Relaxed structures: SrNiGe2

In SrNiGe2, every Ni atom was replaced by Cu, Ir or Pt. Each began in the structure of SrNiGe2, and the atoms and the lattice relaxed within its symmetry.

SrNiGe2 (R-3m), relaxed in BEEF-vdW (VASP):
{"group": "R-3m", "cell": {"a": 4.103, "c": 17.258}, "sites": [["Ge", "6c", 0, 0, 0.2106], ["Ni", "3b", 0, 0, 0.5], ["Sr", "3a", 0, 0, 0]]}

SrCuGe2 (R-3m), relaxed in PBEsol (our DFT code):
{"group": "R-3m", "cell": {"a": 4.082, "c": 17.134}, "sites": [["Cu", "3b", 0, 0, 0.5], ["Ge", "6c", 0, 0, 0.2137], ["Sr", "3a", 0, 0, 0]]}

SrCuGe2 (R-3m), relaxed in BEEF-vdW (VASP):
{"group": "R-3m", "cell": {"a": 4.196, "c": 17.412}, "sites": [["Cu", "3b", 0, 0, 0.5], ["Ge", "6c", 0, 0, 0.2136], ["Sr", "3a", 0, 0, 0]]}

SrIrGe2 (R-3m), relaxed in PBEsol (our DFT code):
{"group": "R-3m", "cell": {"a": 4.166, "c": 16.502}, "sites": [["Ge", "6c", 0, 0, 0.2145], ["Ir", "3b", 0, 0, 0.5], ["Sr", "3a", 0, 0, 0]]}

SrIrGe2 (R-3m), relaxed in BEEF-vdW (VASP):
{"group": "R-3m", "cell": {"a": 4.24, "c": 16.834}, "sites": [["Ge", "6c", 0, 0, 0.2146], ["Ir", "3b", 0, 0, 0.5], ["Sr", "3a", 0, 0, 0]]}

SrPtGe2 (R-3m), relaxed in BEEF-vdW (VASP):
{"group": "R-3m", "cell": {"a": 4.319, "c": 16.82}, "sites": [["Ge", "6c", 0, 0, 0.2146], ["Pt", "3b", 0, 0, 0.5], ["Sr", "3a", 0, 0, 0]]}

SrIrGe2 (R-3m), held on the lattice of SrNiGe2, relaxed in r2SCAN (our DFT code):
{"group": "R-3m", "cell": {"a": 4.03, "c": 17.246}, "sites": [["Ge", "6c", 0, 0, 0.2161], ["Ir", "3b", 0, 0, 0.5], ["Sr", "3a", 0, 0, 0]]}

SrIrGe2 (R-3m), held on the lattice of SrNiGe2, relaxed in PBEsol (our DFT code):
{"group": "R-3m", "cell": {"a": 4.012, "c": 16.979}, "sites": [["Ge", "6c", 0, 0, 0.2172], ["Ir", "3b", 0, 0, 0.5], ["Sr", "3a", 0, 0, 0]]}

SrIrGe2 (R-3m), held on the lattice of SrNiGe2, relaxed in BEEF-vdW (VASP):
{"group": "R-3m", "cell": {"a": 4.103, "c": 17.258}, "sites": [["Ge", "6c", 0, 0, 0.2167], ["Ir", "3b", 0, 0, 0.5], ["Sr", "3a", 0, 0, 0]]}
